Cubic Ta2WMn from first principles

The starting structure is a calculated one from the Alexandria database (agm002162647).

Method
Structure relaxed by r2SCAN in our DFT code. Relaxed separately: PBEsol (our DFT code), the machine-learned potential PET-OMat-S and the hybrid HSE06 (our DFT code).

Computing times, on virtual CPUs of a shared Intel Xeon server
Method | k-points | One run
r2SCAN (our DFT code) | 11×11×11 | 66 s on 1 CPU
r2SCAN (VASP) | 11×11×11 | not given
PBEsol (our DFT code) | 11×11×11 | 49 s on 1 CPU
r2SCAN (our DFT code, second run) | 11×11×11 | 92 s on 1 CPU
HSE06 (our DFT code) | 10×10×10 | 51 s on 6 CPUs
PET-OMat-S | n/a | 2 s on 1 CPU
PBEsol+DMFT (w2dynamics) | 10×10×10 | not given
One run is the wall time to compute the 4-atom cell from scratch, at fixed geometry with those k-points, plus any analysis of its bands, orbitals and charges, which differs between methods. DMFT's k-points and times are for primitive cells, which can have fewer atoms, and one run covers its bands and all the iterations of its loop.

The properties listed below are for a state with no moment on Mn. The formation energy's elemental references include antiferromagnetic fcc Mn. HSE06 tends to make a metal's bands too wide and its moments too large, so a GGA is often nearer to measurement. The density of states is a broadened average over interpolated bands, and can be 20% or more from the value at the Fermi level itself.

Structure
The crystal is cubic (Fm-3m). Its primitive cell in JSON:
{"lattice_angstrom": [[0.0, 3.1464, 3.1464], [3.1464, 0.0, 3.1464], [3.1464, 3.1464, 0.0]], "species": ["Mn", "Ta", "Ta", "W"], "fractional": [[0.5, 0.5, 0.5], [0.25, 0.25, 0.25], [0.75, 0.75, 0.75], [0.0, 0.0, 0.0]]}

Properties
Method | Formation energy (eV/atom) | Bulk modulus (GPa) | Density of states within 0.4 eV of E_F (states/eV per atom) | Shear modulus (GPa)
r2SCAN | −0.024 | n/a | 0.63 | n/a
PBEsol | −0.119 | 254 | 0.63 | 107
PET-OMat-S | −0.128 | 239 | n/a | 88
HSE06 | 0.298 | 249 | 0.62 | 101

Stability
At 0 K, PBEsol finds no imaginary vibration at the zone centre.